Computed properties of CoAg2Al (R-3m)

This crystal was modelled from CoCu2Al (R-3m; itself made from Cu by substitution) by replacing Cu by Ag.

VASP relaxed the cell in PBEsol, with PBE PAW potentials (Al, Co, Ag), a 500 eV cutoff, Gaussian smearing of 0.1 eV. That geometry also served for r2SCAN+rVV10 (our DFT code). A copy was also relaxed with the machine-learned potential PET-OMat-S and PBE (our DFT code).

Computing times, on virtual CPUs of a shared Intel Xeon (Granite Rapids) server
Method | k-points | One run
PBEsol (VASP) | 15×15×15 | not given
PBE (our DFT code) | 15×15×15 | 1.8 min on 2 CPUs
r2SCAN+rVV10 (our DFT code) | 15×15×15 | 1.8 min on 4 CPUs
PET-OMat-S | n/a | under 1 s on 1 CPU
One run is the wall time to compute the 4-atom cell from scratch, at fixed geometry with those k-points, plus any analysis of its bands, orbitals and charges, which differs between methods.

A machine-learned potential finds that this structure, once disturbed, distorts and gains at least 31 meV per atom. The density of states is a broadened average over interpolated bands, and can be 20% or more from the value at the Fermi level itself. The Fermi velocity is from interpolated bands, which at times puts it 10 to 20% too low. Bulk CoAg2Al was computed with parallel spins. At its relaxed geometry under PBEsol, one antiparallel start ends about 175 meV per magnetic atom higher, and no other order was tried.

Trigonal, R-3m (No. 166, hexagonal axes), with a = 2.775 Å, c = 26.724 Å
Al 3b (0, 0, 1/2)
Co 3a (0, 0, 0)
Ag 6c (0, 0, 0.2517)

Property | PBEsol | PET-OMat-S | r2SCAN+rVV10 | PBE
Formation energy (eV/atom) | 0.213 | 0.219 | n/a | 0.215
Spin moment per atom (μB) | 0.43 | n/a | 0.46 | 0.44
Volume per atom (Å³) | 14.86 | 15.62 | n/a | 15.66
Bulk modulus (GPa) | n/a | 112 | n/a | n/a
Density of states at E_F (states/eV per atom) | 0.72 | n/a | 0.49 | 0.66
Mean Fermi velocity (10⁵ m/s) | 3.6 | n/a | 5.0 | 3.9

It has no band gap in PBEsol, and the states at the Fermi level are mainly Co d.

At 0 K, PET-OMat-S finds it unstable, with imaginary vibration in a supercell of 64 atoms (down to 64i cm⁻¹). In PBEsol it is unstable against its elements.